Computed properties of Ti4AuSiC2 (P-6m2)

Ti4AuSiC2 was built from Ta4AuSiC2 (P-6m2) by replacing Ta by Ti.

Method
r2SCAN: meta-GGA DFT, gave the structure
HSE06: hybrid DFT, relaxed for itself

Computing times, on virtual CPUs of a shared AMD EPYC server
Method | k-points | One run
r2SCAN | 14×14×3 | 76 s on 1 CPU
r2SCAN+SOC | 14×14×3 | 2.5 min on 12 CPUs
HISS | 11×11×3 | 72 s on 4 CPUs
HSE06 | 11×11×3 | 83 s on 4 CPUs
PBEsol+DMFT (w2dynamics) | 18×18×4 | not given
One run is the wall time to compute the 8-atom cell from scratch, at fixed geometry with those k-points, plus any analysis of its bands, orbitals and charges, which differs between methods. DMFT's k-points and times are for primitive cells, which can have fewer atoms, and one run covers its bands and all the iterations of its loop.

The formation energy's elemental references include diamond-cubic C. The resistivity is only the part that phonons cause in a perfect, ordered crystal, by the Boltzmann equation with harmonic phonons and no thermal expansion. In tests, half of 74 compounds measured 1.1 to 2 times r2SCAN's value, or 1.2 to 2.1 times PBEsol's, in part from their defects. A quarter measured more, carbides often several times as much, and a few about a third less than was computed. Spin-orbit coupling is left out, and can matter with Au: in tests with Ta, W, Re, Ir and Pt, leaving it out put the resistivity 4 to 36% low. The mean over directions is the inverse of the mean conductivity, and is near a polycrystal's value. HSE06 tends to make a metal's bands too wide and its moments too large, so a GGA is often nearer to measurement.

Structure
The crystal is hexagonal (P-6m2). Its primitive cell in extended XYZ format, in Å:
8
Lattice="3.0547 0 0 -1.5274 2.6455 0 0 0 13.2227" pbc="T T T"
C 1.527 0.882 3.399
C 1.527 0.882 9.824
Si 0 1.764 6.611
Ti 0 0 4.585
Ti 0 0 8.638
Ti 0 1.764 2.251
Ti 0 1.764 10.972
Au 0 0 0

Stability
At 0 K, r2SCAN finds no imaginary vibration in a supercell of 400 atoms.

Properties
Formation energy (eV/atom): r2SCAN gives −0.839, HSE06 gives −0.842
Volume per atom (Å³): r2SCAN gives 13.36, HSE06 gives 13.18
Resistivity from phonons at 300 K (mean over directions), in μΩ cm: r2SCAN gives 43.3

It has no band gap in r2SCAN, and the states at the Fermi level are mainly Ti d. It has none in HISS or HSE06 either. Dynamical mean-field theory (PBEsol+DMFT in w2dynamics; U = 3.7 eV and J = 0.57 eV on Ti d) describes the paramagnet at 600 K. Such results depend on U and J. The paramagnet is a Fermi liquid. It has a mass enhancement of 1.1 and no large unscreened d moment.